La3LuW6O24 (P1)

This crystal was modelled from La2W3O12 (C2/c) by replacing 25% of the La by Lu in an ordered pattern.

We optimised the atoms and lattice with plane-wave r2SCAN in VASP. We then ran the hybrid HSE06 (VASP) on the result.

Computing times, on virtual CPUs of a shared AMD EPYC server
Method | k-points | One run
r2SCAN (VASP) | 3×3×2 | 6 min on 16 CPUs
HSE06 (VASP) | 2×2×1 | 12 min on 16 CPUs
One run is the wall time to compute the 34-atom cell from scratch, at fixed geometry with those k-points, plus any analysis of its bands, orbitals and charges, which differs between methods.

Spin-orbit coupling is left out of the properties listed below, though the crystal holds W. Optical values are for the mean permittivity over polarisations, from direct transitions, broadened by 0.1 eV or more, and lack excitons, local fields and phonons. They have a k-mesh of their own (4×4×4), which can leave them a few per cent off. For HSE06 they come from the transitions of r2SCAN, all moved by the difference between the direct gaps, which can jump by a few tenths of an eV where that gap changes its k-point or its bands. The onset of absorption is not the band gap. In tests on known crystals, it was typically 23% too low in PBEsol and 8% too low in r2SCAN, but 9% too high with the hybrid HSE06.

The crystal is triclinic (P1). Its primitive cell in POSCAR format:
La3LuW6O24
1.0
3.918 -5.8443 -0.0052
3.8997 5.8319 -0.0158
-3.887 -0.0036 10.9358
O Lu La W
24 1 3 6
Direct
0.9756 0.0704 0.3983
0.0273 0.9605 0.6128
0.9544 0.0315 0.1162
0.0605 0.9758 0.8857
0.7755 0.3686 0.4695
0.2276 0.6068 0.5405
0.6377 0.2359 0.0419
0.3598 0.774 0.9519
0.898 0.3343 0.9176
0.1004 0.671 0.076
0.6813 0.0918 0.5768
0.3276 0.9005 0.4385
0.6744 0.604 0.9406
0.3249 0.4004 0.0477
0.3931 0.3196 0.5695
0.591 0.6614 0.4395
0.9829 0.4011 0.2776
0.009 0.5983 0.7082
0.6038 0.007 0.2194
0.4001 0.9841 0.7677
0.7975 0.6592 0.1946
0.193 0.3578 0.7927
0.3559 0.1955 0.3167
0.6548 0.7864 0.6929
0.0431 0.3025 0.5918
0.9421 0.6923 0.4087
0.6957 0.9489 0.9027
0.3109 0.0605 0.0986
0.119 0.8826 0.7454
0.886 0.1203 0.2539
0.8033 0.5173 0.0501
0.1936 0.4907 0.9413
0.4943 0.1999 0.4647
0.5059 0.789 0.5505

Its r2SCAN energy of mixing from La2W3O12 and Lu2W3O12 in the C2/c structure is +7 meV/atom.

Property | r2SCAN | HSE06
Band gap (eV) | 4.13 | 5.20
Formation energy (eV/atom) | −2.860 | n/a
Volume per atom (Å³) | 14.67 | n/a
Onset of strong absorption (10 per μm), in eV | 4.47 | 5.51

In r2SCAN the gap is indirect; the valence edge is mainly O p; the conduction edge is mainly W d.